Crystal record: PtPd3Ge2Si2 (Amm2)

PtPd3Ge2Si2 was derived from PtNi3Ge2Si2 (Amm2; itself made from NiSi by substitution) by replacing Ni by Pd.

Method
The DFT code relaxed the cell in PBE, with the DFT code's soft PAW datasets, plane waves to 420 eV, Gaussian smearing of 0.1 eV. A copy was also relaxed with the machine-learned potential MACE-MPA-0.

Computing times, on virtual CPUs of a shared Intel Xeon (Granite Rapids) server
Method | k-points | One run
PBE | 11×7×7 | 89 s on 2 CPUs
r2SCAN+rVV10 | 11×7×7 | 2.8 min on 1 CPU
MACE-MPA-0 | n/a | under 1 s on 1 CPU
One run is the wall time to compute the 8-atom cell from scratch, at fixed geometry with those k-points, plus any analysis of its bands, orbitals and charges, which differs between methods.

The density of states is a broadened average over interpolated bands, and can be 20% or more from the value at the Fermi level itself.

Structure
Orthorhombic, Amm2 (No. 38), with a = 3.475 Å, b = 6.927 Å, c = 10.244 Å
Si 4e (1/2, 0.246, 0.4153)
Pd 4e (1/2, 0.250, 0.1685), 2a (0, 0, 0.8337)
Ge 2a (0, 0, 0.0796), 2a (0, 0, 0.5829)
Pt 2a (0, 0, 0.3363)

Properties
Property | Method and value
Formation energy (eV/atom) | PBE gives −0.445, MACE-MPA-0 gives −0.451
Volume per atom (Å³) | PBE gives 15.41, MACE-MPA-0 gives 15.05
Bulk modulus (GPa) | MACE-MPA-0 gives 135
Density of states at E_F (states/eV per atom) | PBE gives 0.23

It has no band gap in PBE.

Stability
At 0 K, MACE-MPA-0 finds no imaginary vibration in a supercell of 16 atoms.